Relaxed structures: Ga3AsP2

Films of Ga3AsP2 with (100) faces were cut to different thicknesses. Each has the bulk's composition, and bare surfaces. Indices refer to the conventional cell of the ordered crystal (Cmc21). On the hexagonal axes of the simpler crystal in which P and As aren't told apart, (100) is of the type {11-20}. The in-plane lattice was held at the bulk's, and all atoms relaxed.

Ga3AsP2 (Cmc21), relaxed in PBEsol (VASP):
{"group": "Cmc2_1", "cell": {"a": 11.645, "b": 6.724, "c": 6.398}, "sites": [["As", "4a", 0, 0.331, 0.6265], ["Ga", "4a", 0, 0.3236, 0.0088], ["Ga", "8b", 0.1713, 0.1624, 0.4956], ["P", "8b", 0.1681, 0.1649, 0.1258]]}

The (100) surface of Ga3AsP2 (Cmc21), 5.8 Å film, relaxed in PBEsol (VASP):
12
Lattice="6.723 0 0 0 6.3969 0 0 0 16.9906" pbc="T T F"
P 1.251 2.361 6.361
P 5.472 5.559 6.361
Ga 0.747 0.179 6.883
Ga 5.976 3.377 6.883
As 4.476 2.29 8.495
Ga 2.092 3.006 8.495
As 2.247 5.488 8.495
Ga 4.631 6.205 8.495
Ga 0.747 0.179 10.108
Ga 5.976 3.377 10.108
P 1.251 2.361 10.629
P 5.472 5.559 10.629

The (100) surface of Ga3AsP2 (Cmc21), 11.6 Å film, relaxed in PBEsol (VASP):
24
Lattice="6.723 0 0 0 6.3969 0 0 0 22.8135" pbc="T T F"
P 1.22 2.397 6.366
P 5.503 5.595 6.366
Ga 0.74 0.234 6.958
Ga 5.983 3.432 6.958
Ga 2.14 3.082 8.422
Ga 4.583 6.28 8.422
As 4.476 2.339 8.499
As 2.247 5.537 8.499
P 1.112 2.347 10.428
P 5.611 5.546 10.428
Ga 5.627 3.176 10.513
Ga 1.096 6.374 10.513
Ga 2.265 3.176 12.3
Ga 4.458 6.374 12.3
P 4.473 2.347 12.386
P 2.25 5.546 12.386
As 1.115 2.339 14.315
As 5.608 5.537 14.315
Ga 5.502 3.082 14.392
Ga 1.221 6.28 14.392
Ga 4.101 0.234 15.856
Ga 2.622 3.432 15.856
P 4.582 2.397 16.447
P 2.141 5.595 16.447

The (100) surface of Ga3AsP2 (Cmc21), 17.5 Å film, relaxed in PBEsol (VASP):
36
Lattice="6.723 0 0 0 6.3969 0 0 0 28.6365" pbc="T T F"
P 1.222 2.413 6.369
P 5.501 5.611 6.369
Ga 0.74 0.249 6.953
Ga 5.983 3.447 6.953
Ga 2.138 3.096 8.429
Ga 4.585 6.294 8.429
As 4.476 2.353 8.494
As 2.247 5.552 8.494
P 1.114 2.364 10.437
P 5.609 5.563 10.437
Ga 5.63 3.193 10.503
Ga 1.093 6.391 10.503
Ga 2.266 3.194 12.315
Ga 4.457 6.392 12.315
P 4.467 2.361 12.367
P 2.256 5.56 12.367
As 1.137 2.361 14.318
Ga 5.54 3.115 14.318
As 5.586 5.56 14.318
Ga 1.183 6.314 14.318
P 4.467 2.361 16.27
Ga 2.266 3.194 16.321
P 2.256 5.56 16.27
Ga 4.457 6.392 16.321
Ga 5.63 3.193 18.134
Ga 1.093 6.391 18.134
P 1.114 2.364 18.199
P 5.609 5.563 18.199
As 4.476 2.353 20.143
As 2.247 5.552 20.143
Ga 2.138 3.096 20.208
Ga 4.585 6.294 20.208
Ga 0.74 0.249 21.683
Ga 5.983 3.447 21.683
P 1.222 2.413 22.267
P 5.501 5.611 22.267
